Relaxed structures: YMn8Fe4

In YMn8Fe4, one Mn atom in 16 (14-fold site) was replaced by V, Cr or Zn. All runs used one cell of 26 atoms, in which the atoms and the lattice relaxed.

YMn8Fe4 (Immm), spin-polarized, relaxed in PBEsol (doubtful):
{"group": "Immm", "cell": {"a": 4.596, "b": 8.134, "c": 8.135}, "sites": [["Fe", "8k", 0.25, 0.25, 0.25], ["Mn", "4g", 0, 0.3639, 0], ["Mn", "4h", 0, 0.2742, 0.5], ["Mn", "4i", 0, 0, 0.3639], ["Mn", "4j", 0, 0.5, 0.2741], ["Y", "2a", 0, 0, 0]]}

YMn8Fe4 (started in Immm), spin-polarized, relaxed in r2SCAN (doubtful):
{"group": "C2/m", "cell": {"a": 10.014, "b": 8.813, "c": 4.757, "beta": 118.35}, "sites": [["Fe", "4e", 0.25, 0.25, 0], ["Fe", "4f", 0.25, 0.25, 0.5], ["Mn", "4g", 0, 0.3522, 0], ["Mn", "4h", 0, 0.2323, 0.5], ["Mn", "4i", 0.148, 0.5, 0.648], ["Mn", "4i", 0.2319, 0, 0.7319], ["Y", "2a", 0, 0, 0]]}

V substituting for Mn (14-fold site) in YMn8Fe4 (Immm), 1 in 16, spin-polarized, relaxed in PBEsol (doubtful):
26
Lattice="-4.0644 -4.0693 -2.3014 4.0644 -4.0693 -2.3014 4.0644 -4.071 6.9071" pbc="T T T"
Mn 1.803 -8.136 -2.275
Mn 0.008 -6.329 -2.301
V -1.066 -4.069 -2.301
Mn 1.16 -4.069 -2.301
Y 4.062 -4.069 -2.301
Fe 2.035 -2.057 -1.156
Fe 2.037 -6.111 -1.148
Mn 2.958 -8.139 0.002
Mn 4.062 -5.9 0.001
Mn -0.011 -5.169 0.009
Mn 2.227 -4.08 0.009
Mn -0.004 -2.974 0.009
Fe -2.032 -6.101 1.15
Fe 2.037 -10.168 1.151
Fe 2.033 -6.108 1.154
Fe 2.029 -2.062 1.163
Mn 4.06 -9.236 2.296
Mn 1.803 -8.143 2.278
Mn 4.054 -7.04 2.295
Mn -0.002 -6.31 2.303
Mn 1.098 -4.07 2.303
Y 4.061 -4.07 2.303
Fe 2.029 -6.078 3.443
Fe 6.1 -10.153 3.461
Mn 4.072 -5.881 4.605
Mn 2.227 -4.06 4.597

Cr substituting for Mn (14-fold site) in YMn8Fe4 (Immm), 1 in 16, spin-polarized, relaxed in PBEsol (doubtful):
26
Lattice="-4.0546 -4.0595 -2.3044 4.0546 -4.0595 -2.3044 4.0546 -4.0598 6.9137" pbc="T T T"
Fe 2.025 -6.082 -3.453
Mn 1.786 -8.117 -2.292
Mn 0.003 -6.311 -2.301
Cr -1.072 -4.06 -2.304
Mn 1.104 -4.06 -2.304
Y 4.05 -4.06 -2.304
Fe 2.028 -10.144 -1.152
Fe 2.025 -2.037 -1.156
Fe 2.031 -6.097 -1.149
Mn 2.971 -8.119 0
Mn 4.055 -5.866 0.003
Mn -0.004 -5.151 0.001
Mn 2.258 -4.057 0.004
Mn 0.001 -2.973 0
Fe 2.031 -10.142 1.15
Fe 2.028 -6.094 1.153
Fe 2.022 -2.041 1.16
Mn 4.055 -9.206 2.305
Mn 1.786 -8.122 2.292
Mn 4.051 -7.027 2.304
Mn 0.001 -6.313 2.301
Mn 1.085 -4.06 2.305
Y 4.052 -4.06 2.305
Fe 2.022 -6.079 3.449
Mn 4.058 -5.867 4.606
Mn 2.258 -4.062 4.605

Cr substituting for Mn (14-fold site) in YMn8Fe4 (Immm), 1 in 16, spin-polarized, relaxed in r2SCAN (doubtful):
26
Lattice="-4.4332 -4.4398 -2.4112 4.4332 -4.4398 -2.4112 4.4332 -4.4228 7.2035" pbc="T T T"
Fe 2.197 -6.629 -3.584
Mn 2.002 -8.869 -2.42
Mn -0.002 -6.896 -2.362
Cr -1.274 -4.44 -2.411
Mn 1.233 -4.44 -2.411
Y 4.366 -4.44 -2.411
Fe 2.275 -6.643 -1.224
Mn 3.152 -8.871 -0.015
Mn 0.034 -5.697 -0.013
Mn 2.491 -4.423 0
Mn 0.044 -3.173 -0.014
Mn 4.444 -6.399 0.062
Fe 2.275 -11.099 1.194
Fe 2.222 -6.642 1.2
Fe 2.167 -2.251 1.233
Mn 0.011 -6.904 2.319
Mn 4.477 -10.13 2.395
Mn 2.002 -8.873 2.39
Mn 4.468 -7.605 2.394
Mn 1.218 -4.431 2.396
Y 4.322 -4.431 2.396
Fe 2.167 -6.612 3.56
Fe 2.222 -2.22 3.592
Mn 4.432 -6.406 4.743
Mn 2.491 -4.44 4.793
Fe 6.63 -6.674 5.966

Zn substituting for Mn (14-fold site) in YMn8Fe4 (Immm), 1 in 16, spin-polarized, relaxed in PBEsol (doubtful):
26
Lattice="-4.0798 -4.1001 -2.3045 4.0798 -4.1001 -2.3045 4.0798 -4.0958 6.9058" pbc="T T T"
Mn 0.011 -6.325 -2.305
Y -4.037 -4.1 -2.304
Zn -1.189 -4.1 -2.304
Mn 1.251 -4.1 -2.304
Mn 1.784 -8.208 -2.246
Fe 2.06 -2.081 -1.165
Fe 2.051 -6.165 -1.147
Mn 2.96 -8.198 -0.004
Mn 4.071 -6.002 0.002
Mn -0.017 -5.199 -0.022
Mn 2.274 -4.123 -0.017
Mn -0.02 -3.004 -0.019
Fe 2.051 -10.231 1.14
Fe 2.029 -6.133 1.146
Fe 6.109 -6.163 1.151
Fe 2.036 -2.104 1.161
Mn 1.784 -8.188 2.239
Mn 4.059 -9.292 2.316
Mn 4.062 -7.097 2.319
Mn -0.009 -6.294 2.295
Mn 1.106 -4.098 2.301
Y 4.067 -4.098 2.301
Fe 2.036 -6.092 3.441
Fe 6.14 -10.215 3.462
Mn 4.09 -5.971 4.601
Mn 2.274 -4.073 4.619

Zn substituting for Mn (14-fold site) in YMn8Fe4 (Immm), 1 in 16, spin-polarized, relaxed in r2SCAN (doubtful):
26
Lattice="-4.434 -4.4472 -2.4243 4.434 -4.4472 -2.4243 4.434 -4.4176 7.2205" pbc="T T T"
Fe 2.186 -6.664 -3.623
Mn 1.972 -8.873 -2.392
Mn 0.013 -6.915 -2.374
Zn -1.35 -4.447 -2.424
Mn 1.274 -4.447 -2.424
Y 4.405 -4.447 -2.424
Fe 2.278 -6.631 -1.242
Mn 3.154 -8.88 -0.026
Mn 0.025 -5.693 -0.027
Mn 2.498 -4.42 -0.001
Mn 0.045 -3.164 0.003
Mn 4.452 -6.406 0.057
Fe 2.278 -11.128 1.19
Fe 2.224 -6.64 1.191
Fe 2.17 -2.241 1.232
Mn 1.972 -8.886 2.34
Mn 0.018 -6.906 2.315
Mn 4.479 -10.148 2.369
Mn 4.459 -7.619 2.399
Mn 1.226 -4.432 2.398
Y 4.338 -4.432 2.398
Fe 2.17 -6.624 3.564
Fe 2.224 -2.225 3.606
Mn 4.447 -6.397 4.746
Mn 2.498 -4.445 4.798
Fe 6.62 -6.648 5.995
